Relaxed structures: VO2

In VO2, one V atom in 8 was replaced by P or Lu. All runs used one cell of 24 atoms, in which the atoms and the lattice relaxed.

P substituting for V in VO2 (P42/mnm), 1 in 8, spin-polarized, relaxed in r2SCAN:
{"group": "Immm", "cell": {"a": 6.337, "b": 6.343, "c": 11.297}, "sites": [["O", "4e", 0.2207, 0.5, 0.5], ["O", "4f", 0.2052, 0.5, 0], ["O", "8l", 0, 0.1823, 0.1107], ["O", "8l", 0, 0.203, 0.3739], ["O", "8m", 0.1974, 0.5, 0.2479], ["P", "2a", 0, 0, 0], ["V", "2c", 0, 0, 0.5], ["V", "4i", 0, 0, 0.2521], ["V", "4j", 0, 0.5, 0.1197], ["V", "4j", 0, 0.5, 0.3784]]}

P substituting for V in VO2 (P42/mnm), 1 in 8, spin-polarized, relaxed in PBEsol:
{"group": "Immm", "cell": {"a": 6.333, "b": 6.336, "c": 11.222}, "sites": [["O", "4g", 0, 0.2806, 0], ["O", "4h", 0, 0.2939, 0.5], ["O", "8l", 0, 0.3037, 0.2525], ["O", "8m", 0.1828, 0, 0.1112], ["O", "8m", 0.2031, 0, 0.373], ["P", "2a", 0, 0, 0], ["V", "2c", 0, 0, 0.5], ["V", "4i", 0, 0, 0.253], ["V", "4j", 0, 0.5, 0.1213], ["V", "4j", 0, 0.5, 0.3798]]}

Lu substituting for V in VO2 (P42/mnm), 1 in 8, spin-polarized, relaxed in r2SCAN:
{"group": "Immm", "cell": {"a": 6.415, "b": 6.518, "c": 11.677}, "sites": [["Lu", "2a", 0, 0, 0], ["O", "4g", 0, 0.3234, 0], ["O", "4h", 0, 0.3065, 0.5], ["O", "8l", 0, 0.2971, 0.2395], ["O", "8m", 0.1968, 0, 0.3785], ["O", "8m", 0.2153, 0, 0.1444], ["V", "2c", 0, 0, 0.5], ["V", "4i", 0, 0, 0.2568], ["V", "4j", 0, 0.5, 0.1289], ["V", "4j", 0, 0.5, 0.3743]]}

Lu substituting for V in VO2 (P42/mnm), 1 in 8, spin-polarized, relaxed in PBEsol:
{"group": "Immm", "cell": {"a": 6.417, "b": 6.521, "c": 11.536}, "sites": [["Lu", "2a", 0, 0, 0], ["O", "4g", 0, 0.3228, 0], ["O", "4h", 0, 0.3049, 0.5], ["O", "8l", 0, 0.2972, 0.2431], ["O", "8m", 0.198, 0, 0.3788], ["O", "8m", 0.213, 0, 0.1455], ["V", "2c", 0, 0, 0.5], ["V", "4i", 0, 0, 0.2569], ["V", "4j", 0, 0.5, 0.1295], ["V", "4j", 0, 0.5, 0.3734]]}
